Crystal record: Sc4Cu4Al4In3Sn (Immm)

Sc4Cu4Al4In3Sn was modelled from ScAgAlSn (Pmmm) by replacing Ag by Cu, then replacing 75% of the Sn by In in an ordered pattern.

r2SCAN: meta-GGA DFT (our DFT code), gave the structure
HSE06: hybrid DFT (our DFT code), relaxed for itself
PBEsol: plane-wave DFT (our DFT code), relaxed for itself

Computing times, on virtual CPUs of a shared AMD EPYC server
Method | k-points | One run
r2SCAN (our DFT code) | 5×5×5 | 1.9 min on 1 CPU
r2SCAN (GPAW) | 5×5×5 | not given
PBEsol (our DFT code) | 5×5×5 | 59 s on 1 CPU
r2SCAN (our DFT code, second run) | 5×5×5 | 69 s on 1 CPU
HSE06 (our DFT code) | 5×5×5 | 72 s on 8 CPUs
One run is the wall time to compute the 16-atom cell from scratch, at fixed geometry with those k-points, plus any analysis of its bands, orbitals and charges, which differs between methods.

HSE06 tends to make a metal's bands too wide and its moments too large, so a GGA is often nearer to measurement. The density of states is a broadened average over interpolated bands, and can be 20% or more from the value at the Fermi level itself.

The crystal is orthorhombic (Immm). Its primitive cell in fractional coordinates:
a, b, c = 7.178, 7.178, 7.178 Å; α, β, γ = 70.08°, 70.39°, 108.88°
Al 0.2464 0.7492 0.9972
Al 0.2464 0.2436 0.5028
Al 0.7536 0.7508 0.5028
Al 0.7536 0.2564 0.9972
Sc 0.9955 0.9978 0.0023
Sc 0.0045 0.5022 0.4977
Sc 0.5001 0.9978 0.4977
Sc 0.4999 0.5022 0.0023
Cu 0.2482 0.002 0.2497
Cu 0.2482 0.498 0.7538
Cu 0.7518 0.002 0.7462
Cu 0.7518 0.498 0.2503
In 0.5 0.25 0.75
In 0 0.25 0.25
In 0 0.75 0.75
Sn 0.5 0.75 0.25

Property | r2SCAN | HSE06 | PBEsol
Formation energy (eV/atom) | −0.327 | −0.339 | −0.327
Volume per atom (Å³) | 17.79 | 18.12 | 17.41
Bulk modulus (GPa) | n/a | n/a | 92
Density of states within 0.4 eV of E_F (states/eV per atom) | 0.46 | 0.41 | 0.49
Shear modulus (GPa) | n/a | n/a | 56
Debye temperature from elasticity (K) | n/a | n/a | 390

It has no band gap in r2SCAN. It has none in HSE06 either.

At 0 K, PBEsol finds no imaginary vibration at the zone centre. Its r2SCAN energy of mixing from ScCuAlSn and ScCuAlIn in the Pmmm structure is −3 meV/atom.